Relaxed structures: YSc2AlN4

Films of YSc2AlN4 with (010) faces were cut to different thicknesses. Each has the bulk's composition, and bare surfaces. Indices refer to the conventional cell of the ordered crystal (Cm). The in-plane lattice was held at the bulk's, and all atoms relaxed.

The (010) surface of YSc2AlN4 (Cm), 4.7 Å film, relaxed in PBEsol (VASP):
24
Lattice="5.5946 -0.0005 0 -1.5722 10.334 0 0 0 16.1519" pbc="T T F"
Y 1.176 2.678 6.413
N -1.154 8.791 6.502
N 4.762 1.284 6.575
N 2.999 3.962 6.632
Sc 4.736 5.225 6.597
N 1.047 6.196 6.605
Sc 2.804 7.718 6.58
Al 3.257 0.265 6.807
N 2.086 1.246 8.076
Sc 3.939 2.706 8.076
N 0.165 3.865 8.076
Al 2.002 5.171 8.076
N 3.725 6.404 8.076
Y 0.085 7.756 8.076
N 2.038 9.172 8.076
Sc -1.442 10.276 8.076
Al 3.257 0.265 9.345
N 2.999 3.962 9.52
N 1.047 6.196 9.547
N 4.762 1.284 9.577
Sc 4.736 5.225 9.555
Sc 2.804 7.718 9.572
N -1.154 8.791 9.65
Y 1.176 2.678 9.739

The (010) surface of YSc2AlN4 (Cm), 6.3 Å film, relaxed in PBEsol (VASP):
32
Lattice="5.5946 -0.0005 0 -1.5722 10.334 0 0 0 17.7279" pbc="T T F"
Y 1.038 2.561 6.341
N 2.98 3.902 6.529
N 1.067 6.317 6.528
Sc -0.784 5.192 6.594
Sc 2.972 7.809 6.576
N -0.966 8.912 6.569
N 4.602 1.235 6.679
Al 3.124 0.201 7.114
Al 2.124 5.196 7.551
N 1.882 1.301 7.877
N 0.097 3.86 7.889
N 3.753 6.38 7.917
Sc -1.477 10.302 7.942
Sc 3.81 2.691 7.974
Y 0.221 7.748 7.991
N 2.14 9.061 8.036
Y 1.008 2.581 9.737
N 2.927 3.894 9.692
N 4.539 1.213 9.811
Sc -0.691 5.135 9.786
Sc 3.024 7.858 9.754
N -0.689 9.027 9.839
N 1.096 6.468 9.85
Al 2.91 0.029 10.177
Al 2.338 5.368 10.613
N 3.816 6.402 11.048
Sc 0.002 0.025 11.134
N 1.853 1.15 11.2
Sc 3.759 2.642 11.152
N -0.18 3.745 11.158
N 2.194 9.069 11.199
Y 0.252 7.728 11.386

The (010) surface of YSc2AlN4 (Cm), 7.9 Å film, relaxed in PBEsol (VASP):
40
Lattice="5.5946 -0.0005 0 -1.5722 10.334 0 0 0 19.3038" pbc="T T F"
Y 1.152 2.707 6.386
N -1.085 8.834 6.495
N 4.644 1.282 6.58
Sc 4.734 5.184 6.635
N 1.054 6.182 6.624
Sc 2.904 7.739 6.609
N 2.952 3.982 6.705
Al 3.191 0.24 6.95
N 1.978 1.232 7.963
N 0.074 3.861 8.004
Y 0.19 7.753 7.954
Sc -1.474 10.301 7.95
Sc 3.856 2.67 8.054
Al 2.041 5.199 8.05
N 3.79 6.427 8.067
N 2.09 9.147 8.097
Al 3.046 0.028 9.652
N 4.61 1.213 9.652
Y 1.055 2.567 9.652
N 2.909 3.962 9.652
Sc -0.785 5.186 9.652
N 1.188 6.276 9.652
Sc 3.019 7.752 9.652
N -0.786 9.039 9.652
Sc 3.856 2.67 11.249
N 3.79 6.427 11.236
N 2.09 9.147 11.207
N 1.978 1.232 11.341
N 0.074 3.861 11.3
Al 2.041 5.199 11.253
Y 0.19 7.753 11.35
Sc -1.474 10.301 11.354
Al 3.191 0.24 12.354
N 2.952 3.982 12.599
N 4.644 1.282 12.724
Sc 4.734 5.184 12.669
N 1.054 6.182 12.68
Sc 2.904 7.739 12.695
N -1.085 8.834 12.809
Y 1.152 2.707 12.917
